Computed properties of MgZnSn2H6 (Amm2)

This crystal was built from MgCoSn2H6 (Amm2; itself made from ZrCoH3 by substitution) by replacing Co by Cu, then replacing Cu by Zn.

Structure relaxed by rev-vdW-DF2 in the program VASP.

Computing times, on virtual CPUs of a shared server
Method | k-points | One run
rev-vdW-DF2 (VASP) | 6×10×10 | not given
SCAN (GPAW) | 6×10×10 | 25 min on 8 CPUs
One run is the wall time to compute the 10-atom cell from scratch, at fixed geometry with those k-points, plus any analysis of its bands, orbitals and charges, which differs between methods.

An atom moved by 1.3 Å as the cell relaxed, so its bonds may not be those that it was built with. The cell's proportions changed by 44% as it relaxed. A machine-learned potential finds that this structure, once disturbed, distorts and gains at least 76 meV per atom.

Method | Formation energy (eV/atom) | Volume per atom (Å³)
rev-vdW-DF2 | 0.268 | 18.05

It has no band gap in rev-vdW-DF2. Local-orbital LDA in the program SIESTA has no result, as it relaxes the parent to another structure.

In rev-vdW-DF2 it is unstable against its elements.

The crystal is orthorhombic (Amm2). Its primitive cell in extended XYZ format, in Å:
10
Lattice="6.5037 0 0 0 1.5111 9.1846 0 -1.5111 9.1846" pbc="T T T"
H 3.252 0 7.207
H 2.875 0 13.898
H 3.629 0 13.898
H 5.18 0 5.713
H 1.323 0 5.713
H 0 0 10.515
Mg 0 0 0.298
Zn 3.252 0 17.272
Sn 0 0 6.845
Sn 3.252 0 10.487